Tetragonal ErCo4B4 from first principles

The starting structure is Materials Project mp-1189246.

Method
VASP relaxed the atoms and the lattice in PBE, with PBE PAW potentials (B, Co, Er_3), a 520 eV cutoff, Gaussian smearing of 0.1 eV and 5×5×4 k-points along the computed cell's own vectors. The spins are collinear and spin–orbit coupling is left out, so no moment has an orbital part. An atom's moment is the part within a sphere round it, so the atoms' moments needn't add up to the cell's.

Computing times, on virtual CPUs of a shared Intel Xeon server
Method | k-points | Work | Runs | Total CPU time
PBE (VASP) | 5×5×4 | 1 cell of 18 atoms, relaxed | 4 | 49 min
A total includes any relaxation, mostly from another method's geometry, and further runs for band edges, spin states, other properties or references, whose cells and meshes can differ.

The 4f electrons of Er are frozen in the core, as in Er³⁺, so no computed moment includes theirs. By Hund's rules the free ion has 9 μB, from spin and orbit together, and a crystal's field can lower that. The PBE formation energy is against the pure elements, each relaxed by the same method, and has no fitted corrections. In a test on known compounds, such values lay typically 0.05 eV per atom from measured enthalpies, and over 0.18 in one case of ten. It doesn't show whether the crystal is stable against other compounds.

Structure
The crystal is tetragonal, P42/nmc (No. 137, origin choice 1), with a = 4.991 Å, c = 6.947 Å. These and the sites are of the conventional cell, and the computed one has 18 atoms.

Element | Site | Position | Spin moment in PBE, without the 4f electrons of Er (μB)
B | 8g | 0.3248, 0, 0.3407 | 0.00
Co | 8g | 0, 0.2462, 0.3637 | 0.00
Er | 2a | 0, 0, 0 | 0.00

Results
Net spin moment of the 18-atom cell, without the 4f electrons of Er: PBE gives 0.00 μB
Formation energy: PBE gives −0.520 eV/atom
Volume: PBE gives 9.61 Å³ per atom

In PBE the state given has no atom with a moment of 0.1 μB or more, and no gap or one of under 0.1 eV. Its spins started with sizes of 2.5 μB on Co. The crystal was first relaxed from a start with parallel spins, and two other patterns of signs were then tried at that geometry. Both ended with much the same moments as the first. An order that wasn't tried may lie lower. The relaxation kept the symmetry of the atoms and their starting spins. Any distortions of under 0.02 Å were then averaged out.